Relaxed structures from a DFT study of Ge on Sc's site in Sc2O3 (Ia-3)

They can include metastable forms and reference structures, such as a clean host or a free molecule. Learned potentials proposed many of the starting structures, and made any amorphous part.

A periodic cell (GeO96Sc63, atomic moments summing to 0.8 μB), relaxed in r2SCAN:
160
Lattice="-9.8336 -9.8336 0 -9.8336 0 -9.8336 0 -9.8336 -9.8336" pbc="T T T"
O -11.193 -11.101 -18.764
O -13.812 -13.355 -18.379
O -16.039 -15.687 -18.272
Sc -12.643 -14.748 -17.21
Sc -11.936 -9.841 -17.215
Sc -14.752 -12.29 -16.858
Sc -9.827 -7.379 -16.855
O -16.041 -13.81 -16.143
O -13.462 -10.771 -16.143
O -8.541 -8.897 -16.144
O -15.687 -18.271 -16.038
O -13.811 -16.144 -16.041
O -10.77 -11.228 -16.046
O -18.271 -16.039 -15.688
O -13.359 -13.461 -15.691
O -11.228 -8.546 -15.699
Sc -12.291 -16.858 -14.751
Sc -14.751 -14.751 -14.751
Sc -12.294 -11.942 -14.755
Sc -9.833 -9.831 -14.754
Sc -17.211 -12.642 -14.748
Sc -7.375 -7.727 -14.748
O -13.354 -18.38 -13.811
O -16.143 -16.04 -13.81
O -11.228 -13.462 -13.813
O -8.444 -11.124 -13.812
O -13.356 -8.546 -13.814
O -10.772 -16.143 -13.461
O -15.69 -13.358 -13.461
O -13.814 -11.229 -13.463
O -8.895 -8.442 -13.461
O -10.772 -6.31 -13.462
O -13.461 -15.69 -13.358
O -18.38 -13.811 -13.354
O -8.546 -13.814 -13.356
O -11.122 -10.773 -13.363
O -6.205 -8.895 -13.356
Sc -14.746 -17.211 -12.642
Sc -9.835 -12.293 -12.643
Sc -16.857 -14.75 -12.291
Sc -11.941 -14.753 -12.292
Sc -12.643 -9.836 -12.294
Sc -7.727 -9.836 -12.292
Sc -2.81 -9.84 -12.289
Sc -11.94 -4.918 -12.292
Sc -9.84 -17.215 -11.937
Sc -14.754 -12.293 -11.941
Sc -4.918 -12.293 -11.94
Sc -9.833 -7.375 -11.941
O -11.101 -18.764 -11.192
O -8.547 -15.699 -11.228
O -13.462 -13.813 -11.227
O -16.046 -10.77 -11.228
O -6.206 -10.772 -11.226
O -11.122 -8.897 -11.228
O -8.544 -5.856 -11.225
O -10.772 -13.361 -11.122
O -18.765 -11.192 -11.102
O -8.897 -11.228 -11.122
O -13.811 -8.444 -11.124
O -3.968 -8.44 -11.122
O -5.853 -6.311 -11.121
O -10.77 -3.523 -11.126
O -11.227 -16.047 -10.77
O -16.144 -13.461 -10.771
O -6.311 -13.462 -10.771
O -13.362 -11.123 -10.773
O -3.523 -11.126 -10.771
O -8.439 -8.546 -10.772
O -11.225 -6.206 -10.772
Sc -7.378 -16.855 -9.828
Sc -9.831 -14.753 -9.833
Sc -12.293 -12.643 -9.834
Sc -17.216 -11.935 -9.84
Sc -7.376 -11.94 -9.832
Sc -14.753 -9.833 -9.831
Sc -9.834 -9.834 -9.834
Sc -4.913 -9.834 -9.836
Sc -12.292 -7.727 -9.835
Sc -2.453 -7.733 -9.827
Sc -7.375 -7.024 -9.834
Sc -9.836 -4.914 -9.834
Sc -4.917 -4.917 -9.834
Sc -12.289 -2.81 -9.839
O -8.442 -13.461 -8.895
O -11.228 -11.122 -8.896
O -16.145 -8.541 -8.897
O -6.306 -8.544 -8.895
O -13.356 -6.205 -8.896
O -3.524 -6.207 -8.896
O -8.439 -3.622 -8.898
O -0.907 -8.471 -8.563
O -8.898 -16.145 -8.542
O -13.814 -13.356 -8.546
O -15.699 -11.227 -8.547
O -5.857 -11.223 -8.544
O -10.771 -8.439 -8.545
O -8.896 -6.306 -8.546
O -8.563 -0.908 -8.47
O -11.124 -13.812 -8.443
O -8.545 -10.771 -8.439
O -13.461 -8.895 -8.442
O -3.622 -8.897 -8.438
O -6.205 -5.855 -8.44
O -11.122 -3.968 -8.44
Sc -9.835 -12.292 -7.727
Sc -14.75 -7.375 -7.728
Sc -4.914 -7.374 -7.726
Sc -9.826 -2.452 -7.732
Sc -7.728 -14.749 -7.375
Sc -16.856 -9.828 -7.378
Sc -11.941 -9.832 -7.375
Sc -7.024 -9.831 -7.373
Sc -7.727 -4.915 -7.375
Sc -2.811 -4.917 -7.376
Sc -9.833 -7.374 -7.024
Sc -4.921 -2.456 -7.026
O -13.462 -10.772 -6.311
O -8.545 -8.894 -6.305
O -11.121 -5.854 -6.312
O -1.288 -5.856 -6.313
O -6.207 -3.977 -6.31
O -8.896 -13.356 -6.205
O -10.772 -11.225 -6.207
O -5.854 -8.438 -6.205
O -3.978 -6.31 -6.206
O -8.896 -3.524 -6.207
O -6.312 -11.121 -5.854
O -11.224 -8.544 -5.856
O -8.44 -6.206 -5.855
O -3.525 -3.627 -5.857
O -6.312 -1.288 -5.855
Sc -12.293 -11.94 -4.919
Sc -9.834 -9.836 -4.914
Sc -4.917 -9.834 -4.917
Sc -7.374 -7.725 -4.914
Sc -2.457 -7.026 -4.92
Sc -9.834 -4.917 -4.917
Sc -4.917 -4.916 -4.917
Sc 0 -4.917 -4.917
Sc -7.377 -2.81 -4.917
Sc -4.917 0 -4.917
O -8.44 -11.122 -3.968
O -6.309 -6.206 -3.977
O -1.396 -3.627 -3.979
O -8.897 -8.44 -3.622
O -5.856 -3.524 -3.627
O -3.979 -1.396 -3.628
O -11.126 -10.77 -3.524
O -6.207 -8.896 -3.524
O -3.627 -5.857 -3.525
Sc -9.84 -12.288 -2.81
Sc -4.916 -7.378 -2.81
Sc -7.732 -9.827 -2.452
Sc -7.025 -4.919 -2.457
O -3.628 -3.979 -1.395
O -5.855 -6.312 -1.288
O -8.471 -8.563 -0.907
Sc -4.917 -4.917 0
Ge -0.002 -0.001 -0.002

A periodic cell (GeO48Sc31, charge +1), relaxed in HSE06:
80
Lattice="0 0 -9.8336 0 9.8336 0 9.8336 0 0" pbc="T T T"
Sc 7.38 2.078 -9.822
Sc 2.456 2.807 -9.803
O 8.559 8.606 -9.041
O 3.555 1.3 -8.898
O 6.321 3.62 -8.896
O 1.387 6.247 -8.897
O 9.037 1.273 -8.609
O 5.86 6.321 -8.555
O 1.225 9.038 -8.563
O 0.937 3.556 -8.536
O 8.542 5.905 -8.452
O 3.927 8.449 -8.546
O 6.246 0.938 -8.449
O 3.623 3.977 -8.442
Sc 0.013 7.38 -7.758
Sc 4.932 2.468 -7.725
Sc 2.806 0.033 -7.379
Sc 2.109 4.933 -7.367
Sc 7.026 4.929 -7.378
Sc 7.755 9.819 -7.383
Sc 0.032 2.457 -7.029
Sc 4.902 7.375 -7.029
O 1.299 0.938 -6.28
O 8.552 3.972 -6.323
O 3.621 5.864 -6.3
O 6.212 8.893 -6.325
O 3.976 1.393 -6.212
O 5.863 3.535 -6.213
O 0.939 6.322 -6.215
O 8.893 8.445 -6.25
O 8.448 1.29 -5.908
O 1.392 3.624 -5.859
O 6.297 6.21 -5.867
O 3.512 8.553 -5.864
Sc 4.916 0 -4.919
Sc 9.832 -0.001 -4.919
Sc 2.468 2.11 -4.903
Sc 7.374 2.806 -4.933
Sc 4.916 4.917 -4.919
Sc 9.832 4.916 -4.919
Sc 2.457 7.027 -4.906
Sc 7.363 7.723 -4.936
O 6.319 1.281 -3.974
O 3.535 3.623 -3.971
O 8.438 6.209 -3.98
O 1.383 8.544 -3.93
O 0.937 1.388 -3.589
O 8.892 3.511 -3.623
O 3.968 6.298 -3.625
O 5.855 8.44 -3.627
O 8.532 8.896 -3.558
O 3.62 0.94 -3.514
O 6.209 3.968 -3.538
O 1.28 5.861 -3.516
Sc 4.928 2.458 -2.808
Sc 9.799 7.376 -2.81
Sc 2.076 0.014 -2.456
Sc 2.805 4.903 -2.46
Sc 7.721 4.9 -2.471
Sc 7.024 9.8 -2.459
Sc 9.819 2.453 -2.08
Sc 4.899 7.365 -2.113
O 1.289 3.928 -1.386
O 6.208 5.856 -1.397
O 3.585 8.895 -1.39
O 8.606 0.795 -1.276
O 5.904 1.384 -1.292
O 3.971 3.513 -1.283
O 8.894 6.277 -1.303
O 0.794 8.559 -1.229
O 8.444 3.586 -0.942
O 3.51 6.212 -0.943
O 6.277 8.532 -0.94
O 1.272 1.226 -0.798
Sc 4.915 0 -0.003
Ge 9.832 0 -0.002
Sc 4.916 4.917 -0.002
Sc 9.832 4.916 -0.002
Sc 7.375 7.025 -0.036
Sc 2.452 7.756 -0.016

A periodic cell (GeO48Sc31, net moment 1 μB), relaxed in HSE06:
80
Lattice="0 0 -9.8336 0 9.8336 0 9.8336 0 0" pbc="T T T"
Ge 0.004 0.006 -9.829
Sc 4.924 0.007 -9.826
Sc 7.383 2.102 -9.826
Sc 2.464 2.823 -9.818
Sc 0.007 4.923 -9.828
Sc 4.921 4.922 -9.828
Sc 2.46 7.742 -9.829
O 3.538 1.301 -8.891
O 6.315 3.632 -8.889
O 1.395 6.221 -8.889
O 8.474 8.565 -8.916
O 8.922 1.375 -8.549
O 0.943 3.54 -8.532
O 5.861 6.315 -8.538
O 3.978 8.451 -8.537
O 1.284 8.922 -8.458
O 6.222 0.944 -8.437
O 3.631 3.987 -8.433
O 8.546 5.869 -8.442
Sc 4.926 2.467 -7.727
Sc 0.008 7.385 -7.731
Sc 2.822 0.013 -7.372
Sc 7.742 0.004 -7.372
Sc 2.11 4.928 -7.365
Sc 7.025 4.927 -7.37
Sc 0.015 2.462 -7.012
Sc 4.92 7.385 -7.016
O 1.302 0.942 -6.296
O 8.549 3.986 -6.304
O 3.632 5.865 -6.298
O 6.214 8.901 -6.301
O 3.986 1.398 -6.204
O 5.861 3.535 -6.204
O 0.944 6.315 -6.202
O 8.901 8.449 -6.211
O 8.451 1.3 -5.857
O 6.31 6.216 -5.85
O 1.399 3.631 -5.848
O 3.53 8.548 -5.848
Sc 0.005 0.006 -4.912
Sc 4.922 0.006 -4.911
Sc 2.468 2.108 -4.909
Sc 7.383 2.821 -4.914
Sc 0.006 4.922 -4.911
Sc 4.922 4.923 -4.909
Sc 2.462 7.026 -4.907
Sc 7.378 7.738 -4.914
O 6.315 1.297 -3.972
O 3.532 3.631 -3.973
O 8.448 6.215 -3.973
O 1.392 8.547 -3.965
O 0.944 1.395 -3.612
O 8.902 3.531 -3.619
O 3.983 6.312 -3.619
O 5.861 8.449 -3.617
O 3.63 0.944 -3.519
O 6.215 3.981 -3.523
O 1.296 5.86 -3.517
O 8.545 8.903 -3.527
Sc 4.923 2.464 -2.809
Sc 9.832 7.384 -2.808
Sc 2.822 4.92 -2.451
Sc 7.735 4.917 -2.457
Sc 2.103 0.007 -2.448
Sc 7.026 9.832 -2.45
Sc 0.005 2.461 -2.092
Sc 4.918 7.378 -2.096
O 8.566 0.919 -1.358
O 1.299 3.976 -1.382
O 6.215 5.86 -1.386
O 3.623 8.903 -1.382
O 5.868 1.395 -1.289
O 3.985 3.529 -1.284
O 8.901 6.305 -1.29
O 0.918 8.475 -1.269
O 1.375 1.286 -0.911
O 8.45 3.623 -0.932
O 3.531 6.215 -0.932
O 6.305 8.545 -0.932
Sc 7.382 7.026 -0.003

A periodic cell (GeO48Sc31, charge -1), relaxed in HSE06:
80
Lattice="0 0 -9.8336 0 9.8336 0 9.8336 0 0" pbc="T T T"
Ge 0.004 0.012 -9.826
Sc 4.92 0.006 -9.828
Sc 0.004 4.921 -9.827
Sc 4.923 4.924 -9.827
Sc 7.384 7.03 -9.81
Sc 2.464 7.715 -9.808
O 3.514 1.293 -8.885
O 6.293 3.633 -8.891
O 1.396 6.175 -8.892
O 8.359 8.496 -8.771
O 8.768 1.498 -8.473
O 0.948 3.513 -8.542
O 5.858 6.299 -8.529
O 4.024 8.451 -8.532
O 6.175 0.943 -8.438
O 3.63 3.982 -8.442
O 8.543 5.827 -8.439
O 1.363 8.764 -8.331
Sc 4.912 2.457 -7.726
Sc 9.824 7.38 -7.703
Sc 7.714 0.025 -7.369
Sc 2.105 4.911 -7.378
Sc 7.023 4.911 -7.373
Sc 2.817 9.819 -7.37
Sc 9.819 2.465 -7.017
Sc 4.935 7.383 -7.011
O 1.292 0.95 -6.32
O 8.539 3.99 -6.283
O 3.632 5.857 -6.305
O 6.213 8.903 -6.283
O 3.981 1.393 -6.202
O 5.857 3.53 -6.2
O 0.942 6.294 -6.2
O 8.9 8.449 -6.169
O 1.392 3.631 -5.851
O 8.451 1.3 -5.812
O 6.317 6.212 -5.846
O 3.551 8.54 -5.844
Sc 0.007 0.005 -4.912
Sc 4.924 0.007 -4.911
Sc 2.456 2.107 -4.921
Sc 7.384 2.821 -4.899
Sc 0.006 4.923 -4.91
Sc 4.922 4.923 -4.912
Sc 2.461 7.024 -4.924
Sc 7.389 7.738 -4.901
O 6.299 1.305 -3.974
O 3.53 3.633 -3.976
O 8.453 6.215 -3.97
O 1.395 8.543 -4.007
O 0.941 1.397 -3.658
O 8.902 3.55 -3.621
O 3.987 6.316 -3.622
O 5.865 8.454 -3.619
O 3.634 0.943 -3.539
O 6.212 3.989 -3.518
O 1.305 5.859 -3.536
O 8.553 8.897 -3.505
Sc 4.912 2.461 -2.81
Sc 0.023 7.383 -2.804
Sc 2.13 9.825 -2.455
Sc 7.031 0.023 -2.45
Sc 2.82 4.935 -2.45
Sc 7.739 4.933 -2.445
Sc 0.025 2.465 -2.119
Sc 4.933 7.39 -2.096
O 8.497 1.061 -1.47
O 1.3 4.023 -1.383
O 6.214 5.865 -1.381
O 3.664 8.9 -1.385
O 5.827 1.395 -1.29
O 3.989 3.551 -1.294
O 8.897 6.329 -1.281
O 1.065 8.36 -1.34
O 1.498 1.362 -1.067
O 8.448 3.664 -0.935
O 3.55 6.213 -0.932
O 6.329 8.553 -0.937
Sc 7.379 2.131 -0.008
Sc 2.463 2.817 -0.014

A periodic cell (GeO48Sc31, charge +1), relaxed in DD-RSH-CAM:
80
Lattice="0 0 -9.8336 0 9.8336 0 9.8336 0 0" pbc="T T T"
Sc 7.382 2.076 -9.824
Sc 2.455 2.806 -9.8
O 8.569 8.609 -9.045
O 3.562 1.304 -8.895
O 6.316 3.616 -8.895
O 1.38 6.252 -8.896
O 9.041 1.262 -8.612
O 5.862 6.315 -8.553
O 1.223 9.042 -8.574
O 6.251 0.94 -8.455
O 0.94 3.563 -8.532
O 8.539 5.91 -8.459
O 3.923 8.457 -8.543
O 3.62 3.975 -8.447
Sc 0.011 7.382 -7.76
Sc 4.934 2.469 -7.724
Sc 2.805 0.035 -7.38
Sc 2.111 4.935 -7.367
Sc 7.027 4.929 -7.379
Sc 7.757 9.822 -7.385
Sc 0.034 2.457 -7.03
Sc 4.902 7.376 -7.03
O 1.303 0.941 -6.273
O 8.549 3.97 -6.317
O 3.619 5.867 -6.295
O 8.891 8.451 -6.255
O 6.215 8.892 -6.321
O 3.974 1.389 -6.214
O 5.866 3.541 -6.216
O 0.94 6.317 -6.219
O 8.456 1.293 -5.912
O 1.388 3.622 -5.861
O 6.292 6.213 -5.871
O 3.517 8.551 -5.866
Sc 4.916 0 -4.919
Sc 9.833 -0.001 -4.919
Sc 2.468 2.112 -4.901
Sc 7.375 2.805 -4.933
Sc 4.916 4.917 -4.919
Sc 9.832 4.916 -4.919
Sc 2.456 7.029 -4.906
Sc 7.363 7.722 -4.937
O 6.314 1.283 -3.972
O 3.541 3.62 -3.968
O 8.443 6.211 -3.978
O 1.376 8.541 -3.926
O 0.939 1.381 -3.584
O 8.891 3.515 -3.619
O 3.964 6.292 -3.622
O 5.857 8.444 -3.624
O 8.528 8.893 -3.565
O 3.616 0.941 -3.519
O 6.212 3.965 -3.544
O 1.282 5.864 -3.521
Sc 4.928 2.457 -2.806
Sc 9.796 7.377 -2.81
Sc 2.075 0.012 -2.454
Sc 2.803 4.903 -2.46
Sc 7.72 4.898 -2.472
Sc 7.025 9.798 -2.459
Sc 9.821 2.451 -2.078
Sc 4.898 7.364 -2.115
O 1.291 3.924 -1.379
O 6.21 5.858 -1.392
O 3.579 8.892 -1.384
O 8.608 0.79 -1.265
O 5.909 1.377 -1.295
O 3.969 3.519 -1.285
O 8.892 6.27 -1.307
O 0.79 8.57 -1.227
O 8.451 3.581 -0.944
O 3.515 6.216 -0.944
O 6.27 8.529 -0.943
O 1.261 1.224 -0.794
Sc 4.915 0 -0.003
Ge 9.832 -0.001 -0.002
Sc 4.916 4.917 -0.002
Sc 9.831 4.916 -0.002
Sc 7.376 7.025 -0.039
Sc 2.45 7.758 -0.014

A periodic cell (GeO48Sc31, net moment 1 μB), relaxed in DD-RSH-CAM:
80
Lattice="0 0 -9.8336 0 9.8336 0 9.8336 0 0" pbc="T T T"
Ge 0.004 0.006 -9.83
Sc 4.922 0.006 -9.828
Sc 7.387 2.105 -9.825
Sc 2.462 2.815 -9.82
Sc 0.005 4.922 -9.827
Sc 4.923 4.924 -9.827
Sc 2.458 7.742 -9.828
O 3.546 1.303 -8.885
O 6.306 3.628 -8.886
O 1.387 6.223 -8.887
O 8.477 8.561 -8.908
O 8.914 1.372 -8.546
O 0.949 3.547 -8.531
O 5.865 6.308 -8.535
O 3.974 8.46 -8.532
O 1.288 8.913 -8.461
O 6.223 0.947 -8.447
O 3.628 3.981 -8.443
O 8.544 5.874 -8.448
Sc 4.927 2.467 -7.721
Sc 0.008 7.388 -7.729
Sc 2.815 0.014 -7.371
Sc 7.741 0.006 -7.376
Sc 2.112 4.927 -7.367
Sc 7.03 4.924 -7.372
Sc 0.014 2.463 -7.019
Sc 4.921 7.383 -7.018
O 1.303 0.949 -6.287
O 8.547 3.981 -6.294
O 3.628 5.867 -6.292
O 6.218 8.899 -6.295
O 3.98 1.391 -6.205
O 5.867 3.542 -6.205
O 0.947 6.307 -6.206
O 8.898 8.459 -6.213
O 8.461 1.302 -5.86
O 1.391 3.628 -5.853
O 6.304 6.218 -5.856
O 3.539 8.548 -5.853
Sc 0.006 0.006 -4.911
Sc 4.923 0.006 -4.911
Sc 2.467 2.112 -4.906
Sc 7.383 2.816 -4.913
Sc 0.006 4.923 -4.91
Sc 4.923 4.924 -4.911
Sc 2.462 7.031 -4.91
Sc 7.379 7.734 -4.916
O 6.307 1.299 -3.968
O 3.542 3.629 -3.966
O 8.454 6.218 -3.969
O 1.385 8.544 -3.96
O 0.946 1.388 -3.61
O 8.898 3.538 -3.616
O 3.978 6.304 -3.616
O 5.865 8.455 -3.616
O 3.628 0.948 -3.527
O 6.217 3.978 -3.53
O 1.299 5.866 -3.527
O 8.542 8.898 -3.535
Sc 4.924 2.462 -2.803
Sc 9.831 7.383 -2.804
Sc 2.815 4.921 -2.45
Sc 7.733 4.918 -2.455
Sc 7.029 9.831 -2.45
Sc 2.104 0.008 -2.447
Sc 0.006 2.458 -2.092
Sc 4.917 7.38 -2.1
O 8.561 0.925 -1.355
O 1.301 3.974 -1.373
O 6.217 5.865 -1.379
O 3.62 8.898 -1.376
O 5.873 1.386 -1.289
O 3.981 3.539 -1.286
O 8.897 6.298 -1.292
O 0.925 8.478 -1.273
O 1.372 1.288 -0.92
O 8.458 3.62 -0.936
O 3.538 6.218 -0.936
O 6.299 8.542 -0.936
Sc 7.383 7.029 -0.003

A periodic cell (GeO48Sc31, charge -1), relaxed in DD-RSH-CAM:
80
Lattice="0 0 -9.8336 0 9.8336 0 9.8336 0 0" pbc="T T T"
Ge 0.004 0.012 -9.827
Sc 4.92 0.006 -9.828
Sc 0.004 4.921 -9.826
Sc 4.923 4.924 -9.826
Sc 7.384 7.031 -9.81
Sc 2.463 7.713 -9.809
O 3.519 1.296 -8.883
O 6.287 3.631 -8.889
O 1.391 6.176 -8.89
O 8.36 8.49 -8.763
O 8.76 1.497 -8.467
O 0.951 3.519 -8.539
O 5.86 6.293 -8.526
O 4.022 8.456 -8.53
O 6.176 0.945 -8.443
O 3.627 3.979 -8.447
O 8.541 5.829 -8.444
O 1.37 8.756 -8.332
Sc 4.912 2.457 -7.725
Sc 9.825 7.381 -7.701
Sc 7.712 0.024 -7.37
Sc 2.106 4.912 -7.378
Sc 7.025 4.91 -7.374
Sc 2.815 9.818 -7.369
Sc 9.818 2.466 -7.019
Sc 4.935 7.383 -7.013
O 1.294 0.952 -6.314
O 8.536 3.988 -6.277
O 3.629 5.859 -6.299
O 6.214 8.901 -6.277
O 3.979 1.387 -6.205
O 5.86 3.535 -6.203
O 0.944 6.288 -6.202
O 8.898 8.455 -6.17
O 1.387 3.628 -5.854
O 8.456 1.302 -5.813
O 6.311 6.214 -5.848
O 3.557 8.538 -5.846
Sc 0.007 0.006 -4.912
Sc 4.924 0.007 -4.911
Sc 2.456 2.108 -4.921
Sc 7.384 2.819 -4.899
Sc 0.006 4.923 -4.91
Sc 4.922 4.923 -4.912
Sc 2.46 7.026 -4.925
Sc 7.389 7.737 -4.902
O 6.293 1.307 -3.973
O 3.536 3.631 -3.974
O 8.458 6.217 -3.967
O 1.39 8.541 -4.005
O 0.943 1.392 -3.657
O 8.9 3.556 -3.619
O 3.985 6.31 -3.619
O 5.867 8.46 -3.616
O 3.632 0.945 -3.545
O 6.214 3.986 -3.523
O 1.308 5.861 -3.542
O 8.55 8.895 -3.51
Sc 4.912 2.461 -2.808
Sc 0.024 7.383 -2.802
Sc 2.132 9.827 -2.454
Sc 7.032 0.024 -2.45
Sc 2.818 4.935 -2.45
Sc 7.738 4.933 -2.445
Sc 0.024 2.465 -2.121
Sc 4.933 7.39 -2.097
O 8.491 1.069 -1.469
O 1.302 4.021 -1.378
O 6.216 5.867 -1.376
O 3.663 8.898 -1.38
O 5.829 1.39 -1.291
O 3.988 3.556 -1.296
O 8.894 6.323 -1.284
O 1.072 8.361 -1.346
O 1.497 1.368 -1.075
O 8.453 3.663 -0.936
O 3.556 6.215 -0.934
O 6.323 8.55 -0.939
Sc 7.38 2.134 -0.007
Sc 2.463 2.816 -0.016
